Relaxed structures: NdFe4Al8

One point defect at a time was put into NdFe4Al8: Al vacancy (14-fold site); Fe-on-Al antisite (14-fold site); Nd-on-Fe antisite. The perfect cell has 26 atoms. Its lattice was held, and the atoms relaxed.

NdFe4Al8 (I4/mmm), spin-polarized, relaxed in PBEsol (VASP):
{"group": "I4/mmm", "cell": {"a": 8.653, "c": 4.964}, "sites": [["Al", "8i", 0, 0.3404, 0], ["Al", "8j", 0, 0.2206, 0.5], ["Fe", "8f", 0.25, 0.25, 0.25], ["Nd", "2a", 0, 0, 0]]}

A neutral Al vacancy (14-fold site) in NdFe4Al8 (I4/mmm), 26-atom cell, spin-polarized, relaxed in PBEsol (VASP):
25
Lattice="-4.3267 4.3267 2.4819 4.3267 4.3267 2.4819 -4.3267 4.3267 -7.4456" pbc="T T T"
Al -2.328 4.342 -5.013
Al -4.393 6.321 -4.967
Fe -2.199 6.51 -3.723
Fe -2.229 10.748 -3.748
Nd -4.317 4.327 -2.482
Al -1.395 4.327 -2.482
Al -0.007 6.735 -2.481
Al -4.334 7.27 -2.465
Al -1.922 8.646 -2.477
Al -4.343 10.043 -2.464
Fe -2.17 6.492 -1.24
Fe 2.156 6.488 -1.242
Fe -2.185 10.772 -1.218
Al -0.016 2.937 -0.018
Al -2.328 4.311 0.05
Al -0.007 5.71 -0.016
Al -4.334 6.246 -0.001
Al -2.959 8.653 0
Fe -2.185 6.534 1.218
Fe 2.128 6.47 1.242
Fe 2.098 2.232 1.266
Nd -4.118 4.327 2.482
Al 1.49 4.327 2.482
Al -0.067 6.659 2.485
Al -1.922 8.661 2.477

A neutral Fe-on-Al antisite (14-fold site) in NdFe4Al8 (I4/mmm), 26-atom cell, spin-polarized, relaxed in PBEsol (VASP):
26
Lattice="-4.3267 4.3267 2.4819 4.3267 4.3267 2.4819 -4.3267 4.3267 -7.4456" pbc="T T T"
Fe -6.502 6.507 -6.186
Al -2.374 4.326 -5.017
Al -4.341 6.277 -4.961
Fe -2.169 6.484 -3.724
Nd -4.303 4.327 -2.482
Al -1.382 4.327 -2.482
Al -0.003 6.718 -2.479
Al -4.336 7.278 -2.507
Al -1.913 8.648 -2.491
Al -4.35 10.023 -2.507
Fe -2.177 10.829 -1.266
Fe -2.169 2.17 -1.24
Fe -2.169 6.488 -1.244
Fe 2.158 6.492 -1.238
Al -0.024 2.957 0.025
Al -0.009 5.702 0.025
Al -4.33 6.262 -0.003
Al -2.93 8.653 0
Al -2.374 4.327 0.053
Fe -2.177 6.478 1.266
Nd -4.284 4.327 2.482
Fe -1.328 4.327 2.482
Al 1.342 4.327 2.482
Al -0.015 6.703 2.479
Al -1.913 8.659 2.491
Fe -2.175 6.474 3.704
